Relaxed structures: Hf6RhSn2

In Hf6RhSn2, every Sn atom was replaced by Ga, In or Pb. Each began in the structure of Hf6RhSn2, and the atoms and the lattice relaxed within its symmetry.

Hf6RhSn2 (P-62m), relaxed in PBEsol (VASP):
{"group": "P-62m", "cell": {"a": 7.906, "c": 3.411}, "sites": [["Hf", "3f", 0, 0.395, 0], ["Hf", "3g", 0, 0.7471, 0.5], ["Rh", "1a", 0, 0, 0], ["Sn", "2d", "1/3", "2/3", 0.5]]}

Hf6RhGa2 (P-62m), relaxed in PBEsol (VASP):
{"group": "P-62m", "cell": {"a": 7.764, "c": 3.283}, "sites": [["Ga", "2d", "1/3", "2/3", 0.5], ["Hf", "3f", 0, 0.4011, 0], ["Hf", "3g", 0, 0.7364, 0.5], ["Rh", "1a", 0, 0, 0]]}

Hf6RhIn2 (P-62m), relaxed in PBEsol (VASP):
{"group": "P-62m", "cell": {"a": 8.015, "c": 3.33}, "sites": [["Hf", "3f", 0, 0.3892, 0], ["Hf", "3g", 0, 0.7447, 0.5], ["In", "2d", "1/3", "2/3", 0.5], ["Rh", "1a", 0, 0, 0]]}

Hf6RhPb2 (P-62m), relaxed in PBEsol (VASP):
{"group": "P-62m", "cell": {"a": 7.968, "c": 3.449}, "sites": [["Hf", "3f", 0, 0.3887, 0], ["Hf", "3g", 0, 0.7513, 0.5], ["Pb", "2d", "1/3", "2/3", 0.5], ["Rh", "1a", 0, 0, 0]]}

Hf6RhGa2 (P-62m), held on the lattice of Hf6RhSn2, relaxed in r2SCAN (VASP):
{"group": "P-62m", "cell": {"a": 7.956, "c": 3.442}, "sites": [["Ga", "2d", "1/3", "2/3", 0.5], ["Hf", "3f", 0, 0.4019, 0], ["Hf", "3g", 0, 0.7436, 0.5], ["Rh", "1a", 0, 0, 0]]}

Hf6RhGa2 (P-62m), held on the lattice of Hf6RhSn2, relaxed in PBEsol (VASP):
{"group": "P-62m", "cell": {"a": 7.906, "c": 3.41}, "sites": [["Ga", "2d", "1/3", "2/3", 0.5], ["Hf", "3f", 0, 0.4016, 0], ["Hf", "3g", 0, 0.7414, 0.5], ["Rh", "1a", 0, 0, 0]]}
